Relaxed structures: WPt3Cu2

Films of WPt3Cu2 with (110) faces were cut to different thicknesses. Each has the bulk's composition, and bare surfaces. The in-plane lattice was held at the bulk's, and all atoms relaxed.

WPt3Cu2 (P4/mmm), relaxed in LDA (SIESTA):
{"group": "P4/mmm", "cell": {"a": 2.755, "c": 10.708}, "sites": [["Cu", "2g", 0, 0, 0.3429], ["Pt", "1d", 0.5, 0.5, 0.5], ["Pt", "2h", 0.5, 0.5, 0.176], ["W", "1a", 0, 0, 0]]}

The (110) surface of WPt3Cu2 (P4/mmm), 3.9 Å film, relaxed in r2SCAN (VASP):
12
Lattice="10.9254 0 0 0 3.937 0 0 0 14.9566" pbc="T T F"
Pt 1.85 0 6.48
Pt 9.076 0 6.48
Pt 5.463 0 6.555
W 0 1.968 6.631
Cu 3.704 1.968 6.553
Cu 7.221 1.968 6.553
W 0 0 8.326
Cu 3.704 0 8.404
Cu 7.221 0 8.404
Pt 5.463 1.968 8.402
Pt 1.85 1.968 8.477
Pt 9.076 1.968 8.477

The (110) surface of WPt3Cu2 (P4/mmm), 3.9 Å film, relaxed in PBEsol (VASP):
12
Lattice="10.8684 0 0 0 3.914 0 0 0 14.9566" pbc="T T F"
Pt 1.851 0 6.499
Pt 9.017 0 6.499
Cu 3.685 1.957 6.545
Cu 7.183 1.957 6.545
Pt 5.434 0 6.567
W 0 1.957 6.628
W 0 0 8.328
Cu 3.685 0 8.411
Cu 7.183 0 8.411
Pt 5.434 1.957 8.39
Pt 1.851 1.957 8.457
Pt 9.017 1.957 8.457

The (110) surface of WPt3Cu2 (P4/mmm), 3.9 Å film, relaxed in LDA (SIESTA):
12
Lattice="10.7065 0 0 0 3.8958 0 0 0 14.9566" pbc="T T F"
Pt 1.837 0 6.502
Pt 8.87 0 6.502
Cu 3.638 1.948 6.544
Cu 7.068 1.948 6.544
Pt 5.353 0 6.565
W 0 1.948 6.632
W 0 0 8.325
Cu 3.638 0 8.412
Cu 7.068 0 8.412
Pt 5.353 1.948 8.392
Pt 1.837 1.948 8.455
Pt 8.87 1.948 8.455

The (110) surface of WPt3Cu2 (P4/mmm), 5.9 Å film, relaxed in r2SCAN (VASP):
18
Lattice="10.9254 0 0 0 3.937 0 0 0 16.9133" pbc="T T F"
Pt 1.796 0 6.44
Pt 9.129 0 6.44
Cu 3.709 1.968 6.537
Cu 7.216 1.968 6.537
Pt 5.463 0 6.593
W 0 1.968 6.57
W 0 0 8.457
Cu 3.647 0 8.457
Cu 7.278 0 8.457
Pt 1.856 1.968 8.457
Pt 5.463 1.968 8.457
Pt 9.07 1.968 8.457
Pt 5.463 0 10.32
W 0 1.968 10.343
Cu 3.709 1.968 10.376
Cu 7.216 1.968 10.376
Pt 1.796 0 10.474
Pt 9.129 0 10.474

The (110) surface of WPt3Cu2 (P4/mmm), 5.9 Å film, relaxed in PBEsol (VASP):
18
Lattice="10.8684 0 0 0 3.914 0 0 0 16.9133" pbc="T T F"
Pt 1.803 0 6.468
Pt 9.065 0 6.468
Cu 3.688 1.957 6.546
Cu 7.18 1.957 6.546
Pt 5.434 0 6.604
W 0 1.957 6.571
W 0 0 8.457
Cu 3.632 0 8.457
Cu 7.236 0 8.457
Pt 1.848 1.957 8.457
Pt 5.434 1.957 8.457
Pt 9.02 1.957 8.457
Pt 5.434 0 10.309
W 0 1.957 10.343
Pt 1.803 0 10.445
Pt 9.065 0 10.445
Cu 3.688 1.957 10.368
Cu 7.18 1.957 10.368

The (110) surface of WPt3Cu2 (P4/mmm), 5.9 Å film, relaxed in LDA (SIESTA):
18
Lattice="10.7065 0 0 0 3.8958 0 0 0 16.9133" pbc="T T F"
Pt 1.79 0 6.479
Pt 8.917 0 6.479
Cu 3.641 1.948 6.549
Cu 7.066 1.948 6.549
Pt 5.353 0 6.609
W 0 1.948 6.578
W 0 0 8.457
Cu 3.586 0 8.457
Cu 7.121 0 8.457
Pt 1.833 1.948 8.457
Pt 5.353 1.948 8.457
Pt 8.874 1.948 8.457
Pt 5.353 0 10.305
W 0 1.948 10.335
Pt 1.79 0 10.434
Pt 8.917 0 10.434
Cu 3.641 1.948 10.365
Cu 7.066 1.948 10.365

The (110) surface of WPt3Cu2 (P4/mmm), 7.8 Å film, relaxed in r2SCAN (VASP):
24
Lattice="10.9254 0 0 0 3.937 0 0 0 18.8699" pbc="T T F"
Pt 1.861 0 6.483
Pt 9.065 0 6.483
Cu 3.713 1.968 6.526
Cu 7.212 1.968 6.526
Pt 5.463 0 6.561
W 0 1.968 6.57
W 0 0 8.361
Cu 3.705 0 8.442
Cu 7.22 0 8.442
Pt 1.882 1.968 8.461
Pt 5.463 1.968 8.454
Pt 9.043 1.968 8.461
Pt 1.882 0 10.409
Pt 5.463 0 10.416
Pt 9.043 0 10.409
Cu 3.705 1.968 10.428
Cu 7.22 1.968 10.428
W 0 1.968 10.509
W 0 0 12.3
Cu 3.713 0 12.344
Cu 7.212 0 12.344
Pt 5.463 1.968 12.309
Pt 1.861 1.968 12.387
Pt 9.065 1.968 12.387

The (110) surface of WPt3Cu2 (P4/mmm), 7.8 Å film, relaxed in PBEsol (VASP):
24
Lattice="10.8684 0 0 0 3.914 0 0 0 18.8699" pbc="T T F"
Pt 1.864 0 6.511
Pt 9.005 0 6.511
Cu 3.695 1.957 6.531
Cu 7.173 1.957 6.531
Pt 5.434 0 6.58
W 0 1.957 6.582
W 0 0 8.376
Cu 3.687 0 8.451
Cu 7.181 0 8.451
Pt 1.874 1.957 8.465
Pt 5.434 1.957 8.456
Pt 8.994 1.957 8.465
Pt 1.874 0 10.405
Pt 5.434 0 10.414
Pt 8.994 0 10.405
Cu 3.687 1.957 10.418
Cu 7.181 1.957 10.418
W 0 1.957 10.494
W 0 0 12.288
Cu 3.695 0 12.339
Cu 7.173 0 12.339
Pt 5.434 1.957 12.29
Pt 1.864 1.957 12.359
Pt 9.005 1.957 12.359

The (110) surface of WPt3Cu2 (P4/mmm), 7.8 Å film, relaxed in LDA (SIESTA):
24
Lattice="10.7065 0 0 0 3.8958 0 0 0 18.8699" pbc="T T F"
Pt 1.849 0 6.527
Pt 8.858 0 6.527
Cu 3.646 1.948 6.548
Cu 7.06 1.948 6.548
Pt 5.353 0 6.591
W 0 1.948 6.596
W 0 0 8.383
Cu 3.64 0 8.46
Cu 7.067 0 8.46
Pt 1.859 1.948 8.472
Pt 5.353 1.948 8.462
Pt 8.848 1.948 8.472
Pt 1.859 0 10.398
Pt 5.353 0 10.408
Pt 8.848 0 10.398
Cu 3.64 1.948 10.41
Cu 7.067 1.948 10.41
W 0 1.948 10.487
W 0 0 12.274
Cu 3.646 0 12.322
Cu 7.06 0 12.322
Pt 1.849 1.948 12.343
Pt 5.353 1.948 12.279
Pt 8.858 1.948 12.343
